Relaxed structures: Al2AsSb

In strained Al2AsSb, one Al atom in 14 (next to 1 As and 3 Sb) was replaced by Si or Zn. All runs used one cell of 28 atoms, in which the atoms and the lattice normal to the strained plane relaxed.

Si substituting for Al (next to 1 As and 3 Sb) in Al2AsSb (R3m), under +1.5% of biaxial strain in the (0001) plane ({111} on the underlying cubic axes), 1 in 14, relaxed in LDA (VASP):
{"group": "R3", "cell": {"a": 11.178, "c": 20.135}, "sites": [["Al", "3a", 0, 0, 0.2917], ["Al", "9b", 0.0465, 0.2355, 0.9597], ["Al", "9b", 0.051, 0.238, 0.4455], ["Al", "9b", 0.1409, 0.7128, 0.7803], ["Al", "9b", 0.1421, 0.7153, 0.2933], ["As", "3a", 0, 0, 0.6633], ["As", "9b", 0.0461, 0.2376, 0.3243], ["As", "9b", 0.142, 0.7136, 0.6591], ["Sb", "3a", 0, 0, 0.1606], ["Sb", "9b", 0.046, 0.2346, 0.8269], ["Sb", "9b", 0.1463, 0.7175, 0.1617], ["Si", "3a", 0, 0, 0.7822]]}

Zn substituting for Al (next to 1 As and 3 Sb) in Al2AsSb (R3m), under +1.5% of biaxial strain in the (0001) plane ({111} on the underlying cubic axes), 1 in 14, relaxed in LDA (VASP):
{"group": "R3", "cell": {"a": 11.178, "c": 20.337}, "sites": [["Al", "3a", 0, 0, 0.2925], ["Al", "9b", 0.048, 0.2403, 0.4472], ["Al", "9b", 0.0482, 0.2388, 0.9579], ["Al", "9b", 0.1442, 0.7178, 0.7801], ["Al", "9b", 0.1448, 0.7134, 0.2919], ["As", "3a", 0, 0, 0.6601], ["As", "9b", 0.0483, 0.2387, 0.3266], ["As", "9b", 0.1432, 0.715, 0.6596], ["Sb", "3a", 0, 0, 0.1617], ["Sb", "9b", 0.0459, 0.2317, 0.8278], ["Sb", "9b", 0.1419, 0.7144, 0.1612], ["Zn", "3a", 0, 0, 0.7783]]}
